Crystal record: Cs4AuAgAs2 (C2/m)

This crystal was derived from Cs4AuCuAs2 (C2/m) by replacing Cu by Ag.

How was it computed?
r2SCAN: meta-GGA DFT (our DFT code), gave the structure
G0W0@r2SCAN: many-body GW (VASP), at the r2SCAN geometry
PBEsol: plane-wave DFT (our DFT code), relaxed for itself

Computing times, on virtual CPUs of a shared AMD EPYC server
Method | k-points | One run
r2SCAN (our DFT code) | 4×4×4 | 75 s on 1 CPU
PBEsol (our DFT code) | 4×4×4 | 54 s on 1 CPU
MS1 (VASP) | 4×4×4 | not given
r2SCAN+D3(BJ)-ATM (our DFT code) | 4×4×4 | 38 s on 1 CPU
DD-RSH-CAM (VASP) | 2×2×2 | not given
HSE06 (our DFT code) | 3×3×3 | 46 s on 2 CPUs
G0W0@r2SCAN (VASP) | 2×2×2 | not given
evGW@r2SCAN (VASP) | 2×2×2 | not given
One run is the wall time to compute the 8-atom cell from scratch, at fixed geometry with those k-points, plus any analysis of its bands, orbitals and charges, which differs between methods. One run of DD-RSH-CAM (VASP) leaves out the run for its permittivity. Semilocal runs correct the energies, forces and stresses of HSE06 (our DFT code) for a coarse k-mesh, and a single run's time leaves them out.

The G0W0@r2SCAN gap is rough, as its basis and k-mesh aren't fully converged.

Where are the atoms?
The crystal is monoclinic (C2/m). Its primitive cell in POSCAR format:
Cs4AuAgAs2
1.0
4.0174 -5.5747 0.0352
4.0174 5.5747 0.0352
-0.0404 0 6.5715
Ag As Cs Au
1 2 4 1
Direct
0 0 0
0.2382 0.2382 0.2523
0.7618 0.7618 0.7477
0.821 0.4809 0.2522
0.179 0.5191 0.7478
0.5191 0.179 0.7478
0.4809 0.821 0.2522
0 0 0.5

What does the calculation predict?
Property | Method and value
Band gap (eV) | r2SCAN gives 1.17, G0W0@r2SCAN gives 1.74, PBEsol gives 0.83
Formation energy (eV/atom) | r2SCAN gives −0.556, PBEsol gives −0.430
Volume per atom (Å³) | r2SCAN gives 36.80, PBEsol gives 34.87
Bulk modulus (GPa) | PBEsol gives 18
Harmonic-mean electron mass (m_e) | r2SCAN gives 0.406, PBEsol gives 0.365

In r2SCAN the gap is indirect. evGW@r2SCAN tends to overestimate gaps. The self-consistent evGW@r2SCAN in the program VASP gives a band gap of 1.93 eV. Local-orbital PBEsol+D3(BJ) in the program SIESTA disagrees on the volume per atom, giving 31.49 Å³.

What is known of its stability?
At 0 K, r2SCAN finds no imaginary vibration at the zone centre.